Relaxed structures from a DFT study of interstitial Mg in C (Fd-3m)

They can include metastable forms and reference structures, such as a clean host or a free molecule. Learned potentials proposed many of the starting structures, and made any amorphous part.

A periodic cell (C128Mg, charge +1, net moment 1 μB), relaxed in HSE06:
129
Lattice="7.1195 -7.1195 0 7.1195 0 7.1195 0 -7.1195 7.1195" pbc="T T T"
C 6.679 -5.784 1.342
C 4.897 -4.002 1.342
C 3.11 -2.24 1.323
C 1.323 -0.452 1.323
C 7.559 -8.455 2.222
C 5.785 -6.673 2.228
C 4.007 -4.896 2.228
C 2.225 -3.121 2.222
C 6.674 -7.562 3.114
C 4.896 -5.786 3.117
C 8.439 -5.79 3.106
C 3.119 -4.009 3.114
C 6.673 -4.008 3.117
C 1.346 -2.217 3.112
C 4.891 -2.242 3.106
C 3.032 -0.53 3.054
C 7.614 -10.185 3.999
C 9.32 -8.479 3.999
C 5.79 -8.444 4.006
C 4.006 -6.674 4.007
C 7.556 -6.675 4.003
C 2.235 -4.891 4.007
C 5.783 -4.897 4.006
C 4.004 -3.124 4.004
C 6.697 -9.313 4.901
C 4.897 -7.561 4.895
C 8.443 -7.57 4.893
C 3.121 -5.784 4.895
C 6.671 -5.786 4.896
C 10.122 -5.805 4.885
C 1.369 -3.984 4.901
C 4.895 -4.01 4.896
C 8.444 -4.003 4.895
C 3.112 -2.238 4.894
C 6.678 -2.237 4.895
C 4.878 -0.558 4.888
C 7.627 -11.991 5.825
C 5.809 -10.171 5.826
C 9.356 -10.23 5.793
C 11.113 -8.485 5.795
C 4.005 -8.45 5.784
C 7.569 -8.443 5.793
C 2.23 -6.673 5.784
C 5.782 -6.674 5.786
C 9.313 -6.687 5.795
C 4.006 -4.897 5.787
C 7.555 -4.895 5.786
C 5.784 -3.125 5.786
C 6.692 -11.11 6.694
C 4.901 -9.324 6.689
C 8.461 -9.339 6.681
C 3.113 -7.567 6.666
C 6.675 -7.559 6.679
C 10.234 -7.567 6.676
C 1.357 -5.78 6.689
C 4.894 -5.787 6.673
C 8.44 -5.784 6.683
C 12.016 -5.786 6.747
C 3.123 -4.006 6.679
C 6.672 -4.01 6.678
C 10.208 -3.979 6.703
C 4.897 -2.241 6.683
C 8.453 -2.229 6.669
C 6.703 -0.474 6.703
C 3.997 -6.683 7.548
C 7.571 -13.794 7.571
C 5.793 -12.005 7.585
C 9.342 -12.016 7.561
C 4.005 -10.228 7.571
C 7.573 -10.226 7.58
C 11.127 -10.24 7.575
C 2.22 -8.46 7.555
C 5.782 -8.458 7.561
C 9.345 -8.454 7.572
C 12.901 -8.466 7.576
C 7.558 -6.673 7.574
C 11.117 -6.682 7.584
C 5.78 -4.899 7.567
C 9.334 -4.899 7.575
C 7.562 -3.118 7.563
C 4.891 -7.596 8.422
C 3.085 -5.789 8.422
C 8.459 -11.126 8.46
C 6.675 -9.341 8.461
C 10.238 -9.347 8.462
C 8.454 -7.563 8.462
C 12.015 -7.568 8.464
C 6.665 -5.785 8.459
C 10.233 -5.786 8.465
C 4.897 -4.016 8.46
C 8.454 -4.009 8.452
C 6.673 -2.228 8.452
C 9.309 -13.806 9.316
C 7.561 -12.015 9.346
C 11.087 -12.038 9.302
C 5.784 -10.238 9.346
C 12.91 -10.227 9.344
C 3.992 -8.49 9.316
C 11.126 -8.454 9.347
C 5.759 -6.714 9.3
C 9.344 -6.674 9.348
C 7.572 -4.889 9.344
C 9.347 -10.236 9.352
C 7.562 -8.452 9.353
C 4.727 -5.955 10.014
C 10.242 -11.137 10.238
C 8.456 -9.345 10.241
C 12.022 -9.333 10.232
C 6.663 -7.558 10.238
C 10.239 -7.563 10.236
C 8.467 -5.779 10.231
C 6.756 -3.925 10.215
C 10.974 -13.94 10.975
C 9.315 -12.012 11.117
C 7.561 -10.238 11.126
C 11.136 -10.215 11.12
C 5.786 -8.485 11.117
C 9.346 -8.452 11.124
C 7.585 -6.662 11.12
C 13.173 -11.741 11.223
Mg 12.042 -12.878 11.831
C 12.083 -10.976 12.041
C 10.237 -9.338 12.012
C 8.462 -7.564 12.013
C 6.822 -5.721 12.042
C 9.337 -10.228 12.9
C 7.571 -8.463 12.901
C 12.975 -13.856 12.989
C 11.064 -11.945 12.987

A periodic cell (C128Mg), relaxed in HSE06:
129
Lattice="7.1195 -7.1195 0 7.1195 0 7.1195 0 -7.1195 7.1195" pbc="T T T"
C 6.677 -5.785 1.339
C 4.896 -4.005 1.339
C 3.109 -2.247 1.319
C 1.316 -0.453 1.32
C 7.558 -8.457 2.221
C 5.784 -6.674 2.228
C 4.006 -4.896 2.228
C 2.223 -3.121 2.221
C 6.674 -7.563 3.114
C 4.896 -5.786 3.117
C 8.439 -5.793 3.104
C 3.118 -4.008 3.114
C 6.674 -4.008 3.116
C 1.349 -2.214 3.113
C 4.888 -2.242 3.104
C 3.02 -0.542 3.056
C 7.62 -10.18 3.991
C 9.315 -8.483 3.996
C 5.792 -8.445 4.009
C 4.006 -6.674 4.008
C 7.557 -6.675 4.004
C 2.235 -4.888 4.009
C 5.783 -4.896 4.007
C 4.004 -3.124 4.004
C 6.703 -9.308 4.906
C 4.899 -7.562 4.896
C 8.445 -7.57 4.894
C 3.12 -5.783 4.896
C 6.671 -5.787 4.897
C 10.135 -5.812 4.881
C 1.373 -3.979 4.904
C 4.894 -4.01 4.898
C 8.446 -4.006 4.894
C 3.112 -2.236 4.893
C 6.675 -2.235 4.895
C 4.872 -0.545 4.885
C 7.636 -11.99 5.836
C 5.811 -10.162 5.838
C 9.36 -10.228 5.794
C 4.007 -8.451 5.786
C 11.113 -8.481 5.792
C 7.571 -8.438 5.794
C 2.228 -6.673 5.786
C 5.782 -6.674 5.789
C 9.318 -6.687 5.792
C 4.006 -4.898 5.789
C 7.556 -4.897 5.788
C 5.783 -3.124 5.789
C 6.697 -11.103 6.699
C 4.904 -9.321 6.695
C 8.462 -9.339 6.683
C 3.113 -7.568 6.665
C 6.674 -7.56 6.682
C 10.233 -7.568 6.678
C 1.359 -5.777 6.693
C 4.892 -5.79 6.676
C 8.441 -5.788 6.684
C 12.015 -5.786 6.726
C 3.121 -4.007 6.683
C 6.67 -4.012 6.68
C 10.216 -3.989 6.693
C 4.894 -2.241 6.685
C 8.452 -2.23 6.669
C 6.692 -0.465 6.692
C 7.567 -13.794 7.565
C 5.795 -12.004 7.58
C 9.338 -12.018 7.561
C 4.005 -10.233 7.565
C 7.574 -10.225 7.587
C 11.128 -10.246 7.58
C 2.218 -8.461 7.554
C 5.78 -8.462 7.56
C 9.345 -8.455 7.576
C 12.902 -8.465 7.572
C 3.994 -6.686 7.55
C 7.554 -6.672 7.579
C 11.119 -6.681 7.579
C 5.778 -4.902 7.573
C 9.334 -4.898 7.572
C 7.56 -3.12 7.564
C 4.896 -7.605 8.417
C 3.078 -5.784 8.419
C 8.462 -11.125 8.464
C 6.676 -9.34 8.464
C 10.24 -9.348 8.465
C 8.453 -7.561 8.464
C 12.016 -7.568 8.461
C 6.656 -5.789 8.47
C 10.233 -5.785 8.461
C 4.894 -4.026 8.47
C 8.451 -4.012 8.455
C 6.67 -2.23 8.454
C 9.304 -13.811 9.312
C 11.08 -12.056 9.304
C 7.561 -12.015 9.345
C 5.784 -10.239 9.345
C 3.987 -8.495 9.312
C 11.128 -8.454 9.349
C 5.742 -6.723 9.302
C 9.345 -6.671 9.349
C 7.562 -4.889 9.35
C 9.351 -10.238 9.358
C 12.912 -10.235 9.35
C 7.562 -8.45 9.357
C 4.662 -6.025 9.977
C 10.25 -11.14 10.242
C 8.457 -9.344 10.242
C 12.025 -9.336 10.233
C 6.66 -7.553 10.24
C 10.238 -7.563 10.238
C 8.463 -5.776 10.232
C 6.755 -3.925 10.23
C 10.967 -13.95 10.951
C 9.319 -12.016 11.117
C 7.562 -10.237 11.126
C 11.149 -10.218 11.125
C 5.783 -8.481 11.117
C 9.346 -8.452 11.128
C 7.578 -6.65 11.124
C 13.235 -11.673 11.319
Mg 12.066 -12.85 11.725
C 10.242 -9.342 12.014
C 8.457 -7.559 12.013
C 12.118 -10.969 12.05
C 6.825 -5.688 12.052
C 9.339 -10.232 12.899
C 7.567 -8.46 12.899
C 12.956 -13.839 12.971
C 11.08 -11.965 12.971

A periodic cell (C128Mg, charge -1, net moment 1 μB), relaxed in HSE06:
129
Lattice="7.1195 -7.1195 0 7.1195 0 7.1195 0 -7.1195 7.1195" pbc="T T T"
C 6.672 -5.774 1.316
C 4.904 -4.008 1.297
C 3.12 -2.209 1.316
C 1.333 -0.424 1.325
C 3.954 -4.95 2.144
C 7.559 -8.45 2.209
C 5.763 -6.716 2.166
C 2.223 -3.107 2.199
C 4.775 -5.995 2.971
C 6.662 -7.604 3.058
C 8.422 -5.762 3.109
C 3.09 -3.976 3.077
C 1.335 -2.216 3.096
C 4.884 -2.172 3.074
C 3.107 -0.425 3.096
Mg 5.196 -4.335 3.587
C 3.905 -2.983 3.903
C 7.567 -10.233 3.984
C 5.762 -8.486 3.973
C 9.326 -8.431 3.99
C 3.962 -6.734 3.956
C 7.524 -6.731 3.952
C 2.237 -4.883 3.986
C 6.435 -6.163 4.719
C 6.669 -9.354 4.867
C 4.82 -7.653 4.873
C 8.433 -7.563 4.858
C 3.145 -5.78 4.865
C 10.216 -5.764 4.87
C 1.347 -4 4.872
C 8.502 -3.898 4.881
C 3.107 -2.198 4.858
C 6.682 -2.188 4.89
C 4.889 -0.425 4.874
C 6.405 -4.895 5.083
C 5.26 -4.224 5.419
C 9.303 -6.644 5.74
C 7.57 -12.006 5.761
C 5.779 -10.237 5.761
C 9.362 -10.231 5.752
C 3.97 -8.487 5.765
C 7.558 -8.462 5.755
C 11.113 -8.433 5.758
C 5.684 -6.826 5.761
C 2.237 -6.657 5.762
C 4.049 -4.938 5.841
C 7.598 -4.614 5.828
C 5.845 -3.018 5.929
C 6.679 -11.12 6.646
C 8.461 -9.344 6.638
C 6.651 -7.591 6.643
C 10.212 -7.543 6.635
C 12.007 -5.774 6.646
C 8.399 -5.727 6.611
C 4.887 -9.352 6.654
C 3.116 -7.559 6.66
C 4.891 -5.853 6.71
C 1.347 -5.771 6.651
C 3.142 -4.003 6.65
C 10.231 -3.987 6.651
C 4.891 -2.177 6.683
C 8.474 -2.179 6.676
C 6.677 -0.421 6.657
C 6.763 -3.848 6.819
C 7.566 -13.773 7.547
C 5.787 -12.012 7.536
C 9.364 -12 7.531
C 4.004 -10.232 7.548
C 7.574 -10.227 7.526
C 11.127 -10.22 7.547
C 5.782 -8.451 7.535
C 9.335 -8.442 7.528
C 12.898 -8.432 7.548
C 11.106 -6.67 7.52
C 7.532 -6.647 7.51
C 9.313 -4.875 7.519
C 2.231 -8.425 7.554
C 4.001 -6.69 7.575
C 5.815 -4.882 7.589
C 7.612 -3.033 7.638
C 8.483 -11.121 8.403
C 6.682 -9.311 8.397
C 10.231 -9.337 8.425
C 4.896 -7.558 8.437
C 12.012 -7.575 8.402
C 8.439 -7.54 8.405
C 3.112 -5.777 8.443
C 6.679 -5.773 8.45
C 10.192 -5.78 8.386
C 4.898 -3.998 8.444
C 8.466 -3.978 8.453
C 6.682 -2.189 8.464
C 9.33 -13.771 9.34
C 7.59 -11.98 9.302
C 11.118 -12.003 9.329
C 5.842 -10.174 9.276
C 9.345 -10.216 9.313
C 12.903 -10.227 9.329
C 11.112 -8.456 9.311
C 4.009 -8.423 9.312
C 7.564 -8.423 9.305
C 5.782 -6.664 9.33
C 9.324 -6.668 9.303
C 7.572 -4.883 9.333
C 6.868 -10.976 10.097
C 10.224 -11.114 10.212
C 12.002 -9.355 10.205
C 8.474 -9.291 10.205
C 10.199 -7.582 10.205
C 6.676 -7.547 10.214
C 4.89 -5.773 10.217
C 8.46 -5.774 10.214
C 6.677 -3.998 10.217
C 11.112 -13.776 11.105
C 9.324 -11.986 11.116
C 12.901 -12.006 11.104
C 7.614 -10.156 11.076
C 11.112 -10.232 11.101
C 5.779 -8.432 11.11
C 9.338 -8.438 11.091
C 7.567 -6.659 11.104
C 12.007 -11.12 11.991
C 10.227 -9.335 11.994
C 8.464 -7.543 11.993
C 6.676 -5.773 11.992
C 12.901 -13.778 12.882
C 11.113 -12.003 12.881
C 9.368 -10.184 12.887
C 7.573 -8.42 12.89

A periodic cell (C128Mg, charge -2), relaxed in HSE06:
129
Lattice="7.1195 -7.1195 0 7.1195 0 7.1195 0 -7.1195 7.1195" pbc="T T T"
C 6.671 -5.772 1.317
C 4.9 -4.008 1.296
C 3.118 -2.208 1.314
C 1.331 -0.423 1.326
C 3.951 -4.951 2.138
C 7.555 -8.445 2.211
C 5.76 -6.702 2.171
C 2.217 -3.107 2.194
C 4.752 -5.972 2.944
C 6.665 -7.592 3.066
C 8.42 -5.766 3.115
C 3.085 -3.963 3.069
C 1.334 -2.213 3.095
C 4.872 -2.174 3.07
C 3.107 -0.427 3.096
Mg 5.194 -4.346 3.642
C 3.963 -6.721 3.948
C 3.886 -2.977 3.877
C 7.566 -10.231 3.983
C 5.761 -8.48 3.974
C 9.33 -8.434 3.995
C 7.535 -6.739 3.969
C 2.237 -4.878 3.981
C 6.477 -6.184 4.76
C 3.11 -2.205 4.848
C 6.669 -9.353 4.866
C 4.817 -7.649 4.872
C 8.443 -7.569 4.857
C 3.146 -5.775 4.862
C 10.217 -5.764 4.869
C 1.347 -3.999 4.87
C 8.502 -3.894 4.882
C 6.68 -2.189 4.887
C 4.888 -0.428 4.872
C 6.432 -4.939 5.129
C 5.289 -4.25 5.443
C 9.304 -6.644 5.74
C 7.57 -12.004 5.759
C 5.78 -10.235 5.76
C 9.365 -10.231 5.75
C 3.966 -8.487 5.759
C 7.559 -8.463 5.756
C 11.114 -8.438 5.755
C 5.678 -6.838 5.755
C 2.237 -6.654 5.759
C 4.061 -4.937 5.843
C 7.614 -4.607 5.837
C 5.85 -3.027 5.925
C 6.678 -11.12 6.646
C 8.461 -9.347 6.637
C 6.646 -7.595 6.645
C 10.214 -7.544 6.633
C 1.347 -5.77 6.649
C 12.007 -5.774 6.645
C 8.404 -5.721 6.611
C 3.147 -4.006 6.648
C 10.231 -3.985 6.649
C 4.885 -9.351 6.651
C 3.114 -7.558 6.658
C 4.89 -5.861 6.712
C 4.894 -2.183 6.678
C 8.474 -2.175 6.675
C 6.676 -0.42 6.656
C 6.771 -3.841 6.823
C 7.565 -13.771 7.546
C 5.785 -12.01 7.536
C 9.365 -12 7.529
C 4.003 -10.231 7.546
C 7.573 -10.228 7.527
C 11.129 -10.221 7.545
C 5.781 -8.455 7.536
C 9.335 -8.442 7.527
C 12.897 -8.432 7.545
C 11.105 -6.669 7.519
C 7.53 -6.645 7.506
C 9.313 -4.874 7.518
C 2.23 -8.421 7.552
C 4.001 -6.693 7.574
C 5.819 -4.884 7.591
C 7.614 -3.027 7.642
C 8.481 -11.124 8.405
C 6.676 -9.315 8.398
C 10.232 -9.336 8.424
C 4.894 -7.559 8.435
C 12.015 -7.572 8.404
C 8.436 -7.54 8.403
C 3.112 -5.778 8.442
C 10.188 -5.773 8.381
C 4.9 -3.999 8.443
C 8.464 -3.975 8.449
C 6.679 -5.773 8.451
C 6.683 -2.185 8.464
C 9.329 -13.77 9.342
C 7.584 -11.98 9.308
C 11.117 -12.003 9.328
C 5.835 -10.18 9.279
C 9.344 -10.217 9.312
C 12.903 -10.226 9.328
C 11.114 -8.453 9.31
C 4.011 -8.422 9.308
C 7.561 -8.426 9.303
C 5.781 -6.665 9.329
C 9.322 -6.666 9.299
C 7.571 -4.881 9.332
C 6.854 -10.976 10.094
C 10.223 -11.113 10.212
C 12.004 -9.352 10.204
C 8.471 -9.293 10.205
C 10.199 -7.577 10.204
C 6.673 -7.549 10.213
C 4.889 -5.773 10.216
C 8.459 -5.771 10.211
C 6.676 -3.997 10.216
C 11.112 -13.776 11.104
C 9.322 -11.986 11.117
C 12.9 -12.005 11.103
C 7.606 -10.16 11.074
C 11.112 -10.23 11.099
C 5.775 -8.436 11.106
C 9.337 -8.436 11.089
C 7.566 -6.658 11.101
C 12.007 -11.118 11.989
C 10.225 -9.334 11.993
C 8.463 -7.542 11.991
C 6.676 -5.773 11.991
C 12.899 -13.779 12.88
C 11.114 -12.002 12.879
C 9.368 -10.182 12.885
C 7.571 -8.418 12.887

A periodic cell (C128Mg, charge -4), relaxed in HSE06:
129
Lattice="7.1195 -7.1195 0 7.1195 0 7.1195 0 -7.1195 7.1195" pbc="T T T"
C 4.906 -4.003 1.331
C 3.113 -2.262 1.301
C 1.341 -0.448 1.341
C 6.712 -5.769 1.372
C 7.561 -8.463 2.228
C 5.797 -6.672 2.235
C 4.01 -4.895 2.217
C 2.216 -3.127 2.22
C 3.017 -0.57 3.004
C 6.68 -7.563 3.121
C 4.902 -5.784 3.113
C 8.457 -5.781 3.113
C 3.115 -4.017 3.109
C 6.68 -4.003 3.111
C 4.906 -2.281 3.066
C 1.331 -2.23 3.122
C 7.587 -10.215 4.002
C 9.314 -8.48 3.981
C 5.789 -8.448 4.011
C 4.01 -6.671 4.004
C 7.57 -6.669 4.005
C 2.229 -4.893 4.008
C 5.786 -4.894 4.003
C 4.003 -3.134 3.989
C 4.745 -0.696 4.635
C 6.686 -9.326 4.908
C 4.897 -7.561 4.897
C 8.469 -7.546 4.888
C 3.119 -5.784 4.896
C 6.676 -5.779 4.895
C 1.364 -3.987 4.908
C 4.895 -4.008 4.889
C 8.415 -3.967 4.881
C 3.097 -2.248 4.886
C 6.67 -2.222 4.883
C 10.031 -5.561 5.004
C 11.111 -8.481 5.72
C 7.64 -11.983 5.823
C 5.777 -10.19 5.828
C 9.352 -10.234 5.78
C 4.002 -8.448 5.785
C 7.578 -8.434 5.782
C 2.229 -6.669 5.79
C 5.787 -6.67 5.784
C 9.33 -6.617 5.787
C 4.01 -4.895 5.785
C 7.549 -4.881 5.788
C 5.782 -3.112 5.78
C 10.272 -7.528 6.634
C 6.697 -11.097 6.705
C 4.902 -9.33 6.688
C 8.474 -9.327 6.672
C 3.116 -7.564 6.668
C 6.68 -7.56 6.675
C 1.371 -5.773 6.7
C 4.895 -5.789 6.674
C 8.435 -5.779 6.692
C 3.124 -4.003 6.679
C 6.662 -4.004 6.679
C 10.183 -3.931 6.7
C 4.898 -2.218 6.658
C 8.43 -2.203 6.669
C 6.747 -0.461 6.719
C 12.24 -5.874 6.859
C 5.785 -8.468 7.546
C 9.371 -8.428 7.546
C 7.607 -13.809 7.601
C 5.825 -11.994 7.621
C 9.353 -12.016 7.569
C 3.999 -10.234 7.564
C 7.583 -10.216 7.572
C 11.136 -10.236 7.569
C 2.217 -8.46 7.558
C 12.914 -8.46 7.566
C 4.003 -6.686 7.553
C 7.556 -6.663 7.574
C 11.185 -6.671 7.567
C 5.778 -4.902 7.576
C 9.331 -4.88 7.576
C 7.552 -3.114 7.57
C 10.248 -9.334 8.449
C 4.905 -7.604 8.408
C 8.465 -7.556 8.447
C 3.098 -5.791 8.441
C 10.254 -5.778 8.441
C 8.471 -11.117 8.463
C 6.685 -9.342 8.452
C 12.023 -7.574 8.466
C 6.667 -5.8 8.463
C 4.892 -4.031 8.478
C 8.438 -4.016 8.467
C 6.663 -2.237 8.464
C 9.319 -13.818 9.328
C 11.105 -12.084 9.339
C 5.784 -10.256 9.322
C 9.361 -10.228 9.347
C 3.976 -8.526 9.276
C 11.135 -8.453 9.348
C 7.573 -8.446 9.343
C 5.769 -6.72 9.289
C 9.351 -6.665 9.338
C 7.584 -12.013 9.364
C 12.9 -10.249 9.367
C 7.545 -4.902 9.361
C 4.721 -6.065 10.012
C 10.244 -11.135 10.237
C 8.458 -9.338 10.231
C 12.013 -9.337 10.234
C 6.672 -7.565 10.231
C 10.239 -7.557 10.231
C 8.45 -5.784 10.238
C 6.692 -3.979 10.288
C 4.016 -7.037 10.803
C 9.288 -11.978 11.114
C 7.545 -10.215 11.127
C 11.131 -10.207 11.117
C 5.788 -8.523 11.076
C 9.342 -8.44 11.124
C 7.553 -6.659 11.143
C 13.099 -11.77 11.343
Mg 11.905 -13.048 11.984
C 10.226 -9.324 12.014
C 8.45 -7.555 12.016
C 12.018 -11.011 12.051
C 6.787 -5.713 12.112
C 10.87 -11.782 12.839
C 9.301 -10.188 12.919
C 7.56 -8.453 12.906
C 13.157 -13.678 13.164

A periodic cell (C128Mg, charge -3, net moment 1 μB), relaxed in HSE06:
129
Lattice="7.1195 -7.1195 0 7.1195 0 7.1195 0 -7.1195 7.1195" pbc="T T T"
C 6.668 -5.77 1.313
C 4.9 -4.006 1.293
C 3.118 -2.208 1.311
C 1.33 -0.424 1.324
C 3.948 -4.947 2.135
C 7.552 -8.446 2.209
C 5.754 -6.697 2.167
C 2.216 -3.108 2.193
C 4.731 -5.968 2.922
C 6.664 -7.59 3.065
C 8.414 -5.767 3.115
C 3.086 -3.964 3.064
C 1.334 -2.213 3.094
C 4.87 -2.181 3.068
C 3.105 -0.428 3.094
Mg 5.234 -4.378 3.673
C 3.966 -6.711 3.947
C 3.883 -2.983 3.859
C 7.566 -10.229 3.984
C 5.764 -8.477 3.973
C 9.33 -8.436 3.995
C 7.521 -6.735 3.962
C 2.238 -4.879 3.977
C 6.456 -6.173 4.725
C 3.116 -2.215 4.841
C 6.67 -9.351 4.866
C 4.829 -7.639 4.873
C 8.441 -7.564 4.854
C 3.145 -5.769 4.859
C 10.214 -5.765 4.869
C 1.348 -3.998 4.869
C 8.498 -3.906 4.893
C 6.679 -2.196 4.887
C 4.887 -0.431 4.871
C 6.457 -4.923 5.148
C 5.278 -4.233 5.454
C 9.301 -6.644 5.743
C 7.57 -12.004 5.757
C 5.78 -10.234 5.758
C 9.368 -10.235 5.751
C 3.97 -8.482 5.756
C 7.562 -8.461 5.755
C 11.115 -8.443 5.754
C 5.702 -6.829 5.755
C 2.239 -6.652 5.756
C 4.07 -4.93 5.859
C 7.615 -4.614 5.875
C 5.844 -3.027 5.926
C 6.678 -11.119 6.643
C 4.886 -9.348 6.649
C 8.463 -9.348 6.635
C 10.212 -7.547 6.631
C 1.347 -5.77 6.649
C 12.006 -5.775 6.643
C 8.411 -5.726 6.626
C 10.23 -3.986 6.649
C 3.116 -7.556 6.656
C 6.653 -7.592 6.651
C 4.894 -5.857 6.712
C 3.148 -4.01 6.653
C 4.894 -2.182 6.682
C 8.473 -2.176 6.675
C 6.676 -0.422 6.655
C 6.775 -3.84 6.832
C 7.564 -13.771 7.545
C 5.784 -12.009 7.533
C 9.364 -12 7.529
C 4.003 -10.23 7.543
C 7.574 -10.227 7.524
C 11.129 -10.222 7.547
C 5.784 -8.452 7.533
C 2.23 -8.421 7.549
C 9.335 -8.444 7.528
C 12.895 -8.431 7.546
C 11.103 -6.669 7.517
C 7.533 -6.648 7.512
C 9.314 -4.878 7.521
C 4.005 -6.693 7.572
C 5.818 -4.883 7.592
C 7.614 -3.024 7.645
C 8.481 -11.126 8.403
C 6.673 -9.312 8.395
C 10.232 -9.337 8.427
C 4.894 -7.559 8.434
C 12.014 -7.57 8.403
C 8.436 -7.542 8.406
C 3.111 -5.78 8.442
C 10.188 -5.769 8.38
C 4.899 -4 8.445
C 6.679 -5.772 8.453
C 8.463 -3.972 8.45
C 6.684 -2.184 8.466
C 9.326 -13.769 9.342
C 7.578 -11.977 9.304
C 11.115 -12.004 9.329
C 5.839 -10.182 9.271
C 9.342 -10.219 9.314
C 12.903 -10.225 9.329
C 11.113 -8.452 9.312
C 4.012 -8.423 9.307
C 7.56 -8.428 9.305
C 5.781 -6.666 9.329
C 9.322 -6.666 9.3
C 7.571 -4.88 9.333
C 6.855 -10.962 10.063
C 10.22 -11.117 10.214
C 12.004 -9.35 10.206
C 8.468 -9.299 10.209
C 6.671 -7.552 10.213
C 10.201 -7.575 10.207
C 4.888 -5.775 10.217
C 8.458 -5.771 10.211
C 6.676 -3.997 10.217
C 11.109 -13.778 11.105
C 9.318 -11.991 11.119
C 12.9 -12.005 11.103
C 7.598 -10.172 11.077
C 11.11 -10.229 11.1
C 5.773 -8.442 11.106
C 9.337 -8.438 11.088
C 7.565 -6.66 11.101
C 12.006 -11.118 11.989
C 10.226 -9.332 11.993
C 8.463 -7.543 11.992
C 6.675 -5.774 11.99
C 12.898 -13.78 12.879
C 11.112 -12.002 12.879
C 9.367 -10.182 12.884
C 7.571 -8.421 12.885

A periodic cell (C128Mg, charge +2), relaxed in DD-RSH-CAM:
129
Lattice="7.1195 -7.1195 0 7.1195 0 7.1195 0 -7.1195 7.1195" pbc="T T T"
C 6.684 -5.787 1.349
C 4.896 -3.999 1.348
C 3.116 -2.225 1.334
C 1.338 -0.447 1.335
C 7.564 -8.453 2.226
C 5.785 -6.675 2.232
C 4.004 -4.895 2.232
C 2.227 -3.117 2.226
C 6.675 -7.563 3.116
C 4.896 -5.785 3.118
C 8.442 -5.786 3.107
C 3.119 -4.007 3.116
C 6.675 -4.006 3.116
C 1.338 -2.225 3.113
C 4.896 -2.239 3.108
C 3.07 -0.492 3.067
C 7.581 -10.218 4.002
C 9.329 -8.471 4.003
C 5.785 -8.447 4.003
C 4.006 -6.674 4.005
C 7.557 -6.675 4.004
C 2.232 -4.895 4.004
C 5.783 -4.896 4.005
C 4.004 -3.122 4.004
C 6.684 -9.33 4.892
C 4.896 -7.561 4.894
C 8.442 -7.572 4.893
C 3.121 -5.785 4.894
C 6.672 -5.785 4.894
C 10.111 -5.785 4.894
C 1.351 -3.998 4.893
C 4.896 -4.009 4.894
C 8.442 -3.998 4.895
C 3.11 -2.24 4.894
C 6.684 -2.239 4.896
C 4.896 -0.572 4.898
C 7.599 -12.004 5.794
C 5.794 -10.2 5.793
C 9.345 -10.236 5.785
C 7.563 -8.453 5.785
C 11.113 -8.489 5.795
C 4.005 -8.448 5.784
C 2.232 -6.675 5.784
C 5.783 -6.674 5.783
C 9.31 -6.685 5.794
C 4.005 -4.896 5.783
C 7.557 -4.895 5.784
C 5.785 -3.123 5.784
C 6.676 -11.125 6.674
C 4.896 -9.331 6.68
C 8.455 -9.345 6.673
C 3.119 -7.563 6.672
C 6.674 -7.563 6.672
C 10.234 -7.566 6.676
C 1.351 -5.786 6.681
C 4.896 -5.785 6.67
C 8.442 -5.784 6.681
C 3.118 -4.007 6.672
C 6.675 -4.007 6.672
C 10.19 -3.959 6.72
C 4.898 -2.24 6.681
C 8.457 -2.225 6.675
C 6.725 -0.493 6.722
C 12.016 -5.79 6.8
C 7.581 -13.796 7.58
C 5.794 -12.006 7.598
C 9.345 -12.013 7.562
C 4.004 -10.219 7.579
C 7.564 -10.233 7.565
C 11.122 -10.236 7.562
C 2.227 -8.453 7.562
C 5.785 -8.453 7.562
C 9.341 -8.457 7.566
C 12.905 -8.472 7.581
C 4.004 -6.675 7.556
C 7.563 -6.676 7.562
C 11.113 -6.687 7.598
C 5.785 -4.895 7.556
C 9.329 -4.895 7.58
C 7.564 -3.117 7.562
C 4.895 -7.571 8.44
C 3.11 -5.785 8.439
C 6.684 -5.783 8.439
C 4.898 -3.997 8.438
C 8.455 -11.125 8.453
C 6.675 -9.345 8.454
C 10.236 -9.345 8.454
C 8.455 -7.564 8.454
C 12.017 -7.573 8.469
C 10.229 -5.785 8.469
C 8.457 -4.003 8.453
C 6.679 -2.225 8.454
C 9.329 -13.795 9.328
C 7.562 -12.014 9.345
C 11.113 -12.003 9.309
C 5.785 -10.236 9.345
C 9.341 -10.233 9.342
C 12.905 -10.218 9.327
C 4.003 -8.47 9.328
C 7.564 -8.456 9.343
C 11.122 -8.453 9.345
C 5.794 -6.684 9.309
C 9.345 -6.676 9.345
C 7.581 -4.893 9.327
C 4.896 -5.781 10.107
C 10.234 -11.123 10.232
C 8.455 -9.344 10.234
C 12.017 -9.33 10.226
C 6.676 -7.564 10.234
C 10.238 -7.563 10.235
C 8.471 -5.784 10.226
C 6.725 -3.957 10.186
C 11.018 -13.896 11.022
C 13.008 -11.906 11.016
C 9.31 -12.004 11.113
C 7.563 -10.236 11.123
C 11.113 -10.2 11.112
C 5.794 -8.489 11.115
C 9.345 -8.454 11.122
C 7.599 -6.685 11.114
Mg 12.019 -12.905 12.012
C 12.016 -10.999 12.009
C 10.229 -9.33 12.014
C 8.471 -7.572 12.015
C 6.803 -5.784 12.014
C 9.329 -10.219 12.904
C 7.581 -8.471 12.905
C 13.007 -13.901 13.013
C 11.02 -11.914 13.005
